Orthorhombic Ta3Nb3W2 from first principles

Ta3Nb3W2 was built from Ta3Mo5 (Pmmm; itself made from Mo by substitution) by replacing Mo by W, then replacing 60% of the W by Nb in an ordered pattern.

Method
VASP relaxed the cell in r2SCAN, with PBE PAW potentials (Nb_sv, Ta_pv, W_sv), a 450 eV cutoff, Gaussian smearing of 0.1 eV. A copy was also relaxed with PBEsol (GPAW), the machine-learned potential PET-OMat-S and LDA (VASP).

Computing times, on virtual CPUs of a shared Intel Xeon server
Method | k-points | One run
r2SCAN (VASP) | 12×9×4 | not given
r2SCAN (GPAW) | 12×9×4 | 6.9 min on 8 CPUs
PBEsol (GPAW) | 12×9×4 | 2.8 min on 6 CPUs
LDA (VASP) | 12×9×4 | not given
SCAN (GPAW) | 12×9×4 | 9.1 min on 8 CPUs
PET-OMat-S | n/a | under 1 s on 1 CPU
One run is the wall time to compute the 8-atom cell from scratch, at fixed geometry with those k-points, plus any analysis of its bands, orbitals and charges, which differs between methods.

The density of states is a broadened average over interpolated bands, and can be 20% or more from the value at the Fermi level itself.

Structure
The crystal is orthorhombic (Pmmm). Its primitive cell in POSCAR format:
Ta3Nb3W2
1.0
0 -3.2611 0
0 0 4.6154
-9.2477 0 0
W Nb Ta
2 3 3
Direct
0 0 0
0 0 0.5
0.5 0 0.7487
0.5 0 0.2513
0.5 0.5 0
0 0.5 0.7521
0.5 0.5 0.5
0 0.5 0.2479

Properties
Property | Method and value
Formation energy (eV/atom) | r2SCAN gives −0.014, PBEsol gives −0.022, PET-OMat-S gives −0.006, LDA gives −0.030
Volume per atom (Å³) | r2SCAN gives 17.40, PBEsol gives 17.00, PET-OMat-S gives 17.64, LDA gives 16.70
Bulk modulus (GPa) | PET-OMat-S gives 202
Density of states within 0.4 eV of E_F (states/eV per atom) | r2SCAN gives 1.05, PBEsol gives 1.07, LDA gives 1.04

It has no band gap in r2SCAN, and the states at the Fermi level are mainly Ta d and Nb d.

Stability
At 0 K, PET-OMat-S finds no imaginary vibration in a supercell of 64 atoms. Its r2SCAN energy of mixing from Ta3W5 and Ta3Nb5 in the Pmmm structure is +18 meV/atom.